ZrMoPd6 (Pmm2)

This crystal was derived from ZrMoNi6 (Pmm2; itself made from TaNi3 by substitution) by replacing Ni by Pd.

How was it computed?
PBE: plane-wave DFT (GPAW), gave the structure
SevenNet-l3i5: machine-learned potential, relaxed for itself
LAK: meta-GGA DFT (VASP), at the PBE geometry

Computing times, on virtual CPUs of a shared server
Method | k-points | One run
PBE (GPAW) | 8×7×8 | 5.5 min on 8 CPUs
LAK (VASP) | 8×7×8 | not given
SevenNet-l3i5 | n/a | under 1 s on 1 CPU
One run is the wall time to compute the 8-atom cell from scratch, at fixed geometry with those k-points, plus any analysis of its bands, orbitals and charges, which differs between methods.

The density of states is a broadened average over interpolated bands, and can be 20% or more from the value at the Fermi level itself.

Where are the atoms?
{"space_group": "Pmm2 (No. 25)", "abc_angstrom": [4.597, 5.565, 4.934], "angles": [90, 90, 90], "sites": [["Pd", "1c", 0.5, 0, 0.6707], ["Pd", "1b", 0, 0.5, 0.3471], ["Pd", "2g", 0, 0.2556, 0.8331], ["Pd", "2h", 0.5, 0.2571, 0.1615], ["Zr", "1a", 0, 0, 0.3397], ["Mo", "1d", 0.5, 0.5, 0.6532]]}

What does the calculation predict?
Property | Method and value
Formation energy (eV/atom) | PBE gives −0.425, SevenNet-l3i5 gives −0.396
Volume per atom (Å³) | PBE gives 15.78, SevenNet-l3i5 gives 16.01
Bulk modulus (GPa) | SevenNet-l3i5 gives 177
Density of states at E_F (states/eV per atom) | PBE gives 0.70, LAK gives 0.63

It has no band gap in PBE, and the states at the Fermi level are mainly Pd d and Mo d.

What is known of its stability?
At 0 K, SevenNet-l3i5 finds no imaginary vibration in a supercell of 64 atoms.